Crystal record: MgGa2 (P6/mmm)

MgGa2 was derived from MgB2 (P6/mmm) by replacing B by Ga.

The geometry is from r2SCAN (our DFT code, 500 eV cutoff) under symmetry constraints. Values from the hybrid HSE06 (our DFT code) follow a separate relaxation.

Computing times, on virtual CPUs of a shared Intel Xeon server
Method | k-points | One run
r2SCAN (our DFT code) | 11×11×8 | 24 s on 1 CPU
r2SCAN (VASP) | 11×11×8 | not given
r2SCAN-L (VASP) | 11×11×8 | not given
r2SCAN (our DFT code, second run) | 11×11×8 | 13 s on 1 CPU
HSE06 (our DFT code) | 9×9×7 | 40 s on 2 CPUs
RPA@r2SCAN (VASP) | n/a | not given
One run is the wall time to compute the 3-atom cell from scratch, at fixed geometry with those k-points, plus any analysis of its bands, orbitals and charges, which differs between methods. The RPA's time for a cell covers about twenty starts of its program, on the primitive cell and several k-meshes, which count as one run.

The cell's proportions changed by 68% as it relaxed. The plasma energy is the unscreened one, from the bands' slopes on the Fermi surface, which was sampled on a fine grid of its own, and not on the k-mesh. It is not the plasmon's energy, which is shifted by transitions between bands. Among metals that have been measured, Drude fits to optical data mostly come within 10% of such values for simple and noble metals. They are up to about 40% lower for transition metals and their compounds, and lower still for strongly correlated ones. The mean over directions is a root mean square. The product ρλ of resistivity and mean free path follows from the Fermi surface alone, which was sampled on a fine grid of its own, and not on the k-mesh. It assumes one mean free path λ for all electrons, and gives neither ρ nor λ by itself. The smaller it is, the less resistivity a thin film's or wire's surfaces add. As a guide to real films it is rough: among metals that have been measured, fits to resistivity against thickness match it for some, and are larger for most, at times tenfold. The mean over directions is a harmonic one. HSE06 tends to make a metal's bands too wide and its moments too large, so a GGA is often nearer to measurement.

{"space_group": "P6/mmm (No. 191)", "abc_angstrom": [4.492, 4.492, 3.105], "angles": [90, 90, 120], "sites": [["Ga", "2d", 0.3333, 0.6667, 0.5], ["Mg", "1a", 0, 0, 0]]}

Property | r2SCAN | HSE06
Formation energy (eV/atom) | −0.082 | −0.106
Volume per atom (Å³) | 18.09 | 18.61
Drude plasma energy (mean over directions), in eV | 9.90 | n/a
Resistivity times mean free path, ρλ (mean over directions), in 10⁻¹⁶ Ω m² | 7.69 | n/a

It has no band gap in r2SCAN, and the states at the Fermi level are mainly Ga p and Ga s. It has none in HSE06 either. Local-orbital BLYP in the program SIESTA disagrees on the volume per atom, giving 20.94 Å³.

At 0 K, PBEsol in our DFT code finds an imaginary vibration in a supercell of 108 atoms, which may only come from too few k-points. The RPA's numerical error is about 5 meV per atom in a crystal with a clear gap and 15 in one without, or at times three times that, so it doesn't resolve smaller differences. In RPA@r2SCAN (VASP), at the r2SCAN geometry, this crystal's formation energy from the elements is −0.088 eV/atom.